Relaxed structures: SrAuP

Films of SrAuP with (100) faces were cut to different thicknesses. Each has the bulk's composition, and bare surfaces. Indices refer to the conventional cell of the ordered crystal (I-4m2). The in-plane lattice was held at the bulk's, and all atoms relaxed.

The (100) surface of SrAuP (I-4m2), 4.3 Å film, relaxed in r2SCAN:
12
Lattice="14.9846 0 0 0 4.3195 0 0 0 15.1375" pbc="T T F"
Sr 3.653 0 5.829
Au 0.863 2.16 5.86
Au 13.372 2.16 7.02
Sr 8.067 2.16 7.078
P 5.015 2.16 7.505
P 10.236 0 7.556
P 12.507 0 7.632
P 2.744 2.16 7.582
Sr 0.575 0 8.059
Au 5.88 0 8.117
Au 8.355 0 9.277
Sr 11.146 2.16 9.309

The (100) surface of SrAuP (I-4m2), 4.3 Å film, relaxed in PBEsol:
12
Lattice="14.8331 0 0 0 4.2748 0 0 0 15.1375" pbc="T T F"
Sr 3.616 0 5.902
Au 0.905 2.137 5.936
Sr 7.953 2.137 7.023
Au 13.257 2.137 6.989
P 10.106 0 7.5
P 12.37 0 7.574
P 2.69 2.137 7.637
P 4.954 2.137 7.564
Sr 0.536 0 8.115
Au 5.84 0 8.149
Au 8.322 0 9.201
Sr 11.033 2.137 9.236

The (100) surface of SrAuP (I-4m2), 6.4 Å film, relaxed in r2SCAN:
18
Lattice="14.9846 0 0 0 4.3195 0 0 0 17.2751" pbc="T T F"
Au 13.445 2.16 6.337
P 10.161 0 6.489
P 12.34 0 6.454
Sr 7.901 2.16 6.551
Sr 3.559 0 6.67
Au 1.13 2.16 6.689
Au 6.235 0 8.638
Au 8.941 0 8.638
Sr 14.692 0 8.638
P 2.79 2.16 8.638
P 5.052 2.16 8.638
Sr 11.32 2.16 8.638
Sr 3.559 0 10.605
Au 1.13 2.16 10.586
Sr 7.901 2.16 10.724
P 10.161 0 10.786
P 12.34 0 10.821
Au 13.445 2.16 10.938

The (100) surface of SrAuP (I-4m2), 6.4 Å film, relaxed in PBEsol:
18
Lattice="14.8331 0 0 0 4.2748 0 0 0 17.2751" pbc="T T F"
Au 13.333 2.137 6.37
P 10.053 0 6.509
P 12.221 0 6.484
Sr 7.79 2.137 6.599
Sr 3.528 0 6.681
Au 1.146 2.137 6.717
Au 6.147 0 8.638
Au 8.84 0 8.638
Sr 14.568 0 8.638
P 2.733 2.137 8.638
P 4.995 2.137 8.638
Sr 11.198 2.137 8.638
Sr 3.528 0 10.594
Au 1.146 2.137 10.558
Sr 7.79 2.137 10.676
P 10.053 0 10.766
P 12.221 0 10.791
Au 13.333 2.137 10.905

The (100) surface of SrAuP (I-4m2), 8.6 Å film, relaxed in r2SCAN:
24
Lattice="14.9846 0 0 0 4.3195 0 0 0 19.4126" pbc="T T F"
Au 13.355 2.16 6.331
Au 1.056 2.16 6.428
Sr 3.493 0 6.559
P 10.106 0 6.727
P 12.303 0 6.665
Sr 7.994 2.16 6.673
P 5.039 2.16 8.314
P 2.704 2.16 8.421
Au 6.251 0 8.465
Sr 14.834 0 8.499
Sr 11.349 2.16 8.79
Au 8.916 0 8.932
Au 1.424 2.16 10.481
Sr 3.857 0 10.623
Sr 7.341 2.16 10.913
Au 13.743 2.16 10.948
P 10.196 0 10.992
P 12.532 0 11.099
Sr 0.502 0 12.739
P 2.613 2.16 12.686
P 4.811 2.16 12.748
Sr 10.985 2.16 12.854
Au 8.548 0 12.984
Au 5.863 0 13.082

The (100) surface of SrAuP (I-4m2), 8.6 Å film, relaxed in PBEsol:
24
Lattice="14.8331 0 0 0 4.2748 0 0 0 19.4126" pbc="T T F"
Au 13.249 2.137 6.378
Au 1.068 2.137 6.531
Sr 3.453 0 6.609
P 9.997 0 6.725
P 12.191 0 6.679
Sr 7.907 2.137 6.693
P 4.991 2.137 8.321
Au 6.168 0 8.446
P 2.658 2.137 8.456
Sr 14.677 0 8.556
Sr 11.229 2.137 8.788
Au 8.827 0 8.905
Au 1.41 2.137 10.508
Sr 3.812 0 10.625
Sr 7.26 2.137 10.857
P 10.075 0 10.957
Au 13.584 2.137 10.966
P 12.408 0 11.091
Sr 0.49 0 12.719
P 2.581 2.137 12.688
P 4.775 2.137 12.734
Sr 10.87 2.137 12.804
Au 8.485 0 12.881
Au 5.832 0 13.034
